Relaxed structures: Al4PAsSb2

A uniaxial stress strained Al4PAsSb2 along [001]. Positive strain is tensile. Indices refer to the conventional cell of the ordered crystal (Cm). The atoms and the rest of the lattice relaxed, so that the only stress is the imposed one.

Al4PAsSb2 (Cm), -3% uniaxial strain along [001], relaxed in HSE06 (VASP):
{"group": "Cm", "cell": {"a": 13.812, "b": 4.191, "c": 6.98, "beta": 100.48}, "sites": [["Al", "2a", 0.0107, 0, 0.9865], ["Al", "2a", 0.239, 0.5, 0.2214], ["Al", "2a", 0.2583, 0, 0.773], ["Al", "2a", 0.4936, 0, 0.5144], ["As", "2a", 0.4409, 0, 0.8269], ["P", "2a", 0.1861, 0, 0.0571], ["Sb", "2a", 0.1882, 0.5, 0.5674], ["Sb", "2a", 0.4332, 0.5, 0.3033]]}

Al4PAsSb2 (Cm), -3% uniaxial strain along [001], relaxed in PBEsol (VASP):
{"group": "Cm", "cell": {"a": 13.813, "b": 4.197, "c": 6.978, "beta": 100.58}, "sites": [["Al", "2a", 0.0068, 0.5, 0.4854], ["Al", "2a", 0.2416, 0.5, 0.2266], ["Al", "2a", 0.2614, 0, 0.7794], ["Al", "2a", 0.4888, 0.5, 0.014], ["As", "2a", 0.059, 0.5, 0.1719], ["P", "2a", 0.3137, 0.5, 0.9426], ["Sb", "2a", 0.0669, 0, 0.6976], ["Sb", "2a", 0.3119, 0, 0.4326]]}

Al4PAsSb2 (Cm), -3% uniaxial strain along [001], relaxed in r2SCAN (VASP):
{"group": "Cm", "cell": {"a": 13.826, "b": 4.197, "c": 6.99, "beta": 100.52}, "sites": [["Al", "2a", 0.0064, 0.5, 0.4851], ["Al", "2a", 0.2415, 0.5, 0.2267], ["Al", "2a", 0.2613, 0, 0.7791], ["Al", "2a", 0.4892, 0.5, 0.0136], ["As", "2a", 0.059, 0.5, 0.1728], ["P", "2a", 0.314, 0.5, 0.9433], ["Sb", "2a", 0.0669, 0, 0.6967], ["Sb", "2a", 0.3117, 0, 0.4327]]}

Al4PAsSb2 (Cm), -1.5% uniaxial strain along [001], relaxed in HSE06 (VASP):
{"group": "Cm", "cell": {"a": 13.77, "b": 4.167, "c": 7.088, "beta": 100.24}, "sites": [["Al", "2a", 0.0104, 0, 0.9872], ["Al", "2a", 0.239, 0.5, 0.2225], ["Al", "2a", 0.2577, 0, 0.7734], ["Al", "2a", 0.4935, 0, 0.5153], ["As", "2a", 0.4409, 0, 0.8255], ["P", "2a", 0.1863, 0, 0.0565], ["Sb", "2a", 0.1885, 0.5, 0.5665], ["Sb", "2a", 0.4338, 0.5, 0.3032]]}

Al4PAsSb2 (Cm), -1.5% uniaxial strain along [001], relaxed in PBEsol (VASP):
{"group": "Cm", "cell": {"a": 13.768, "b": 4.171, "c": 7.086, "beta": 100.29}, "sites": [["Al", "2a", 0.0108, 0, 0.9869], ["Al", "2a", 0.2387, 0.5, 0.2217], ["Al", "2a", 0.2578, 0, 0.7738], ["Al", "2a", 0.4931, 0, 0.5155], ["As", "2a", 0.4409, 0, 0.8265], ["P", "2a", 0.1865, 0, 0.0568], ["Sb", "2a", 0.1884, 0.5, 0.5663], ["Sb", "2a", 0.4337, 0.5, 0.3024]]}

Al4PAsSb2 (Cm), -1.5% uniaxial strain along [001], relaxed in r2SCAN (VASP):
{"group": "Cm", "cell": {"a": 13.785, "b": 4.174, "c": 7.098, "beta": 100.26}, "sites": [["Al", "2a", 0.0066, 0.5, 0.4843], ["Al", "2a", 0.2421, 0.5, 0.2263], ["Al", "2a", 0.2612, 0, 0.778], ["Al", "2a", 0.4896, 0.5, 0.0129], ["As", "2a", 0.059, 0.5, 0.1743], ["P", "2a", 0.3138, 0.5, 0.9438], ["Sb", "2a", 0.0663, 0, 0.6969], ["Sb", "2a", 0.3114, 0, 0.4336]]}

Al4PAsSb2 (Cm), +1.5% uniaxial strain along [001], relaxed in HSE06 (VASP):
{"group": "Cm", "cell": {"a": 13.683, "b": 4.127, "c": 7.304, "beta": 99.9}, "sites": [["Al", "2a", 0.0096, 0, 0.9885], ["Al", "2a", 0.2391, 0.5, 0.2241], ["Al", "2a", 0.2566, 0, 0.7741], ["Al", "2a", 0.4931, 0, 0.5168], ["As", "2a", 0.4409, 0, 0.8231], ["P", "2a", 0.1867, 0, 0.0555], ["Sb", "2a", 0.1892, 0.5, 0.5649], ["Sb", "2a", 0.4349, 0.5, 0.303]]}

Al4PAsSb2 (Cm), +1.5% uniaxial strain along [001], relaxed in PBEsol (VASP):
{"group": "Cm", "cell": {"a": 13.676, "b": 4.129, "c": 7.302, "beta": 99.9}, "sites": [["Al", "2a", 0.0099, 0, 0.9882], ["Al", "2a", 0.2388, 0.5, 0.2235], ["Al", "2a", 0.2566, 0, 0.7746], ["Al", "2a", 0.4928, 0, 0.5171], ["As", "2a", 0.4409, 0, 0.8238], ["P", "2a", 0.1868, 0, 0.0558], ["Sb", "2a", 0.1892, 0.5, 0.5646], ["Sb", "2a", 0.4349, 0.5, 0.3023]]}

Al4PAsSb2 (Cm), +1.5% uniaxial strain along [001], relaxed in r2SCAN (VASP):
{"group": "Cm", "cell": {"a": 13.699, "b": 4.133, "c": 7.314, "beta": 99.9}, "sites": [["Al", "2a", 0.0096, 0, 0.9883], ["Al", "2a", 0.2389, 0.5, 0.2236], ["Al", "2a", 0.2568, 0, 0.7744], ["Al", "2a", 0.493, 0, 0.5172], ["As", "2a", 0.441, 0, 0.8233], ["P", "2a", 0.1866, 0, 0.0553], ["Sb", "2a", 0.1893, 0.5, 0.5649], ["Sb", "2a", 0.4349, 0.5, 0.3029]]}

Al4PAsSb2 (Cm), +3% uniaxial strain along [001], relaxed in HSE06 (VASP):
{"group": "Cm", "cell": {"a": 13.636, "b": 4.11, "c": 7.412, "beta": 99.79}, "sites": [["Al", "2a", 0.0092, 0, 0.989], ["Al", "2a", 0.239, 0.5, 0.2247], ["Al", "2a", 0.2561, 0, 0.7744], ["Al", "2a", 0.4928, 0, 0.5174], ["As", "2a", 0.441, 0, 0.8221], ["P", "2a", 0.1869, 0, 0.0551], ["Sb", "2a", 0.1895, 0.5, 0.5643], ["Sb", "2a", 0.4355, 0.5, 0.3029]]}

Al4PAsSb2 (Cm), +3% uniaxial strain along [001], relaxed in PBEsol (VASP):
{"group": "Cm", "cell": {"a": 13.628, "b": 4.11, "c": 7.41, "beta": 99.76}, "sites": [["Al", "2a", 0.0095, 0, 0.9888], ["Al", "2a", 0.2388, 0.5, 0.2241], ["Al", "2a", 0.256, 0, 0.7749], ["Al", "2a", 0.4925, 0, 0.5178], ["As", "2a", 0.441, 0, 0.8228], ["P", "2a", 0.187, 0, 0.0553], ["Sb", "2a", 0.1896, 0.5, 0.5639], ["Sb", "2a", 0.4355, 0.5, 0.3024]]}

Al4PAsSb2 (Cm), +3% uniaxial strain along [001], relaxed in r2SCAN (VASP):
{"group": "Cm", "cell": {"a": 13.656, "b": 4.116, "c": 7.422, "beta": 99.78}, "sites": [["Al", "2a", 0.0092, 0, 0.9888], ["Al", "2a", 0.2389, 0.5, 0.2242], ["Al", "2a", 0.2562, 0, 0.7747], ["Al", "2a", 0.4928, 0, 0.5178], ["As", "2a", 0.4411, 0, 0.8223], ["P", "2a", 0.1868, 0, 0.0549], ["Sb", "2a", 0.1896, 0.5, 0.5643], ["Sb", "2a", 0.4354, 0.5, 0.3029]]}

Al4PAsSb2 (Cm), +3% uniaxial strain along [001], other dimensions held, relaxed in HSE06 (VASP):
{"group": "Cm", "cell": {"a": 13.739, "b": 4.146, "c": 7.412, "beta": 100.34}, "sites": [["Al", "2a", 0.0093, 0, 0.9889], ["Al", "2a", 0.2392, 0.5, 0.2247], ["Al", "2a", 0.2561, 0, 0.7744], ["Al", "2a", 0.4929, 0, 0.5172], ["As", "2a", 0.441, 0, 0.8221], ["P", "2a", 0.1868, 0, 0.0551], ["Sb", "2a", 0.1894, 0.5, 0.5647], ["Sb", "2a", 0.4354, 0.5, 0.3029]]}

Al4PAsSb2 (Cm), +3% uniaxial strain along [001], other dimensions held, relaxed in PBEsol (VASP):
{"group": "Cm", "cell": {"a": 13.736, "b": 4.149, "c": 7.409, "beta": 100.37}, "sites": [["Al", "2a", 0.0096, 0, 0.9888], ["Al", "2a", 0.2389, 0.5, 0.2241], ["Al", "2a", 0.2561, 0, 0.775], ["Al", "2a", 0.4926, 0, 0.5175], ["As", "2a", 0.441, 0, 0.8227], ["P", "2a", 0.187, 0, 0.0553], ["Sb", "2a", 0.1894, 0.5, 0.5643], ["Sb", "2a", 0.4354, 0.5, 0.3023]]}

Al4PAsSb2 (Cm), +3% uniaxial strain along [001], other dimensions held, relaxed in r2SCAN (VASP):
{"group": "Cm", "cell": {"a": 13.755, "b": 4.153, "c": 7.422, "beta": 100.35}, "sites": [["Al", "2a", 0.0093, 0, 0.9887], ["Al", "2a", 0.239, 0.5, 0.2242], ["Al", "2a", 0.2563, 0, 0.7748], ["Al", "2a", 0.4929, 0, 0.5176], ["As", "2a", 0.441, 0, 0.8223], ["P", "2a", 0.1867, 0, 0.0549], ["Sb", "2a", 0.1894, 0.5, 0.5647], ["Sb", "2a", 0.4353, 0.5, 0.3029]]}
